Relaxed structures: Li2CoCl4

Biaxial strain was applied to Li2CoCl4 in the (001) plane. Positive strain is tensile. Indices refer to the conventional cell of the ordered crystal (Cmmm). The atoms and the rest of the lattice relaxed, so that the only stress is the imposed one.

Li2CoCl4 (Cmmm), -1.5% biaxial strain in the (001) plane, spin-polarized, relaxed in PBE (VASP):
{"group": "Cmmm", "cell": {"a": 7.199, "b": 10.102, "c": 3.657}, "sites": [["Cl", "4h", 0.2281, 0, 0.5], ["Cl", "4i", 0, 0.2401, 0], ["Co", "2a", 0, 0, 0], ["Li", "4f", 0.25, 0.25, 0.5]]}

Li2CoCl4 (Cmmm), -3% biaxial strain in the (001) plane, spin-polarized, relaxed in PBE (VASP):
{"group": "Cmmm", "cell": {"a": 7.09, "b": 9.948, "c": 3.684}, "sites": [["Cl", "4h", 0.2304, 0, 0.5], ["Cl", "4i", 0, 0.2421, 0], ["Co", "2a", 0, 0, 0], ["Li", "4f", 0.25, 0.25, 0.5]]}

Li2CoCl4 (Cmmm), -4.5% biaxial strain in the (001) plane, spin-polarized, relaxed in PBE (VASP):
{"group": "Cmmm", "cell": {"a": 6.98, "b": 9.794, "c": 3.715}, "sites": [["Cl", "4h", 0.2326, 0, 0.5], ["Cl", "4i", 0, 0.244, 0], ["Co", "2a", 0, 0, 0], ["Li", "4f", 0.25, 0.25, 0.5]]}

Li2CoCl4 (Cmmm), -4.5% biaxial strain in the (001) plane, other dimensions held, spin-polarized, relaxed in PBE (VASP):
{"group": "Cmmm", "cell": {"a": 6.98, "b": 9.794, "c": 3.632}, "sites": [["Cl", "4h", 0.2343, 0, 0.5], ["Cl", "4i", 0, 0.2451, 0], ["Co", "2a", 0, 0, 0], ["Li", "4f", 0.25, 0.25, 0.5]]}
